Relaxed structures: Cs3Br2Cl

In Cs3Br2Cl, every Cs atom was replaced by Na, K or Rb. Each began in the structure of Cs3Br2Cl, and the atoms and the lattice relaxed within its symmetry.

Cs3Br2Cl (Cmcm), relaxed in LDA (SIESTA):
{"group": "Cmcm", "cell": {"a": 14.13, "b": 8.092, "c": 8.351}, "sites": [["Br", "8g", 0.1706, 0.1618, 0.25], ["Cl", "4c", 0, 0.3279, 0.75], ["Cs", "4a", 0, 0, 0], ["Cs", "8e", 0.1572, 0.5, 0]]}

Na3Br2Cl (Cmcm), relaxed in PBEsol (our DFT code):
{"group": "Cmcm", "cell": {"a": 12.142, "b": 6.999, "c": 6.99}, "sites": [["Br", "8g", 0.1678, 0.1652, 0.25], ["Cl", "4c", 0, 0.3336, 0.75], ["Na", "4a", 0, 0, 0], ["Na", "8e", 0.1571, 0.5, 0]]}

Na3Br2Cl (Cmcm), relaxed in LDA (SIESTA):
{"group": "Cmcm", "cell": {"a": 11.828, "b": 6.812, "c": 6.82}, "sites": [["Br", "8g", 0.1684, 0.3352, 0.25], ["Cl", "4c", 0, 0.1681, 0.75], ["Na", "4b", 0, 0.5, 0], ["Na", "8e", 0.1565, 0, 0]]}

K3Br2Cl (Cmcm), relaxed in r2SCAN (our DFT code):
{"group": "Cmcm", "cell": {"a": 13.499, "b": 7.776, "c": 7.885}, "sites": [["Br", "8g", 0.1686, 0.1645, 0.25], ["Cl", "4c", 0, 0.3317, 0.75], ["K", "4a", 0, 0, 0], ["K", "8e", 0.1584, 0.5, 0]]}

K3Br2Cl (Cmcm), relaxed in PBEsol (our DFT code):
{"group": "Cmcm", "cell": {"a": 13.378, "b": 7.701, "c": 7.828}, "sites": [["Br", "8g", 0.1686, 0.1644, 0.25], ["Cl", "4c", 0, 0.332, 0.75], ["K", "4a", 0, 0, 0], ["K", "8e", 0.1584, 0.5, 0]]}

K3Br2Cl (Cmcm), relaxed in LDA (SIESTA):
{"group": "Cmcm", "cell": {"a": 12.904, "b": 7.385, "c": 7.605}, "sites": [["Br", "8g", 0.1698, 0.1623, 0.25], ["Cl", "4c", 0, 0.33, 0.75], ["K", "4a", 0, 0, 0], ["K", "8e", 0.1574, 0.5, 0]]}

Rb3Br2Cl (Cmcm), relaxed in PBEsol (our DFT code):
{"group": "Cmcm", "cell": {"a": 13.976, "b": 8.042, "c": 8.19}, "sites": [["Br", "8g", 0.1687, 0.1642, 0.25], ["Cl", "4c", 0, 0.3316, 0.75], ["Rb", "4a", 0, 0, 0], ["Rb", "8e", 0.1587, 0.5, 0]]}

Rb3Br2Cl (Cmcm), relaxed in LDA (SIESTA):
{"group": "Cmcm", "cell": {"a": 13.516, "b": 7.661, "c": 7.977}, "sites": [["Br", "8g", 0.1701, 0.16, 0.25], ["Cl", "4c", 0, 0.3306, 0.75], ["Rb", "4a", 0, 0, 0], ["Rb", "8e", 0.1573, 0.5, 0]]}

Rb3Br2Cl (Cmcm), held on the lattice of Cs3Br2Cl, relaxed in r2SCAN (our DFT code):
{"group": "Cmcm", "cell": {"a": 14.93, "b": 8.586, "c": 8.752}, "sites": [["Br", "8g", 0.1665, 0.1658, 0.25], ["Cl", "4c", 0, 0.3371, 0.75], ["Rb", "4a", 0, 0, 0], ["Rb", "8e", 0.1593, 0.5, 0]]}

Rb3Br2Cl (Cmcm), held on the lattice of Cs3Br2Cl, relaxed in PBEsol (our DFT code):
{"group": "Cmcm", "cell": {"a": 14.693, "b": 8.451, "c": 8.603}, "sites": [["Br", "8g", 0.1665, 0.1658, 0.25], ["Cl", "4c", 0, 0.3373, 0.75], ["Rb", "4a", 0, 0, 0], ["Rb", "8e", 0.1593, 0.5, 0]]}

Rb3Br2Cl (Cmcm), held on the lattice of Cs3Br2Cl, relaxed in LDA (SIESTA):
{"group": "Cmcm", "cell": {"a": 14.131, "b": 8.091, "c": 8.351}, "sites": [["Br", "8g", 0.1678, 0.1645, 0.25], ["Cl", "4c", 0, 0.334, 0.75], ["Rb", "4a", 0, 0, 0], ["Rb", "8e", 0.1591, 0.5, 0]]}
